Crystal record: HfZr3Sn2N2 (P3m1)

The starting structure is a calculated one from the Open Quantum Materials Database.

Our DFT code relaxed the cell in r2SCAN, with our DFT code's soft PAW datasets, plane waves to 500 eV, Gaussian smearing of 0.1 eV. A copy was also relaxed with PBEsol (our DFT code).

Computing times, on virtual CPUs of a shared AMD EPYC server
Method | k-points | One run
r2SCAN (our DFT code) | 14×14×3 | 76 s on 1 CPU
PBEsol (our DFT code) | 14×14×3 | 46 s on 1 CPU
mBEEF (VASP) | 14×14×3 | not given
r2SCAN+rVV10 (VASP) | 14×14×3 | not given
HSE06 (our DFT code) | 11×11×3 | 44 s on 8 CPUs
HISS (our DFT code) | 11×11×3 | 46 s on 8 CPUs
One run is the wall time to compute the 8-atom cell from scratch, at fixed geometry with those k-points, plus any analysis of its bands, orbitals and charges, which differs between methods.

The resistivity is only the part that phonons cause in a perfect, ordered crystal, by the Boltzmann equation with harmonic phonons and no thermal expansion. In tests, half of 74 compounds measured 1.1 to 2 times r2SCAN's value, or 1.2 to 2.1 times PBEsol's, in part from their defects. A quarter measured more, carbides often several times as much, and a few about a third less than was computed. Spin-orbit coupling is left out, and can matter with Hf: in tests with Ta, W, Re, Ir and Pt, leaving it out put the resistivity 4 to 36% low. The mean over directions is the inverse of the mean conductivity, and is near a polycrystal's value.

{"space_group": "P3m1 (No. 156)", "abc_angstrom": [3.292, 3.292, 14.598], "angles": [90, 90, 120], "sites": [["N", "1c", 0.6667, 0.3333, 0.4143], ["N", "1c", 0.6667, 0.3333, 0.9204], ["Zr", "1a", 0, 0, 0.328], ["Zr", "1b", 0.3333, 0.6667, 0.5003], ["Zr", "1b", 0.3333, 0.6667, 0.8303], ["Sn", "1a", 0, 0, 0.6654], ["Sn", "1b", 0.3333, 0.6667, 0.1632], ["Hf", "1a", 0, 0, 0.001]]}

Formation energy (eV/atom): r2SCAN gives −1.197, PBEsol gives −1.251
Volume per atom (Å³): r2SCAN gives 17.13, PBEsol gives 16.73
Resistivity from phonons at 300 K (mean over directions), in μΩ cm: r2SCAN gives 20.4, PBEsol gives 16.1
Bulk modulus (GPa): PBEsol gives 154

It has no band gap in r2SCAN, and the states at the Fermi level are mainly Zr d. It has none in HSE06 or HISS either.

At 0 K, r2SCAN finds no imaginary vibration in a supercell of 400 atoms.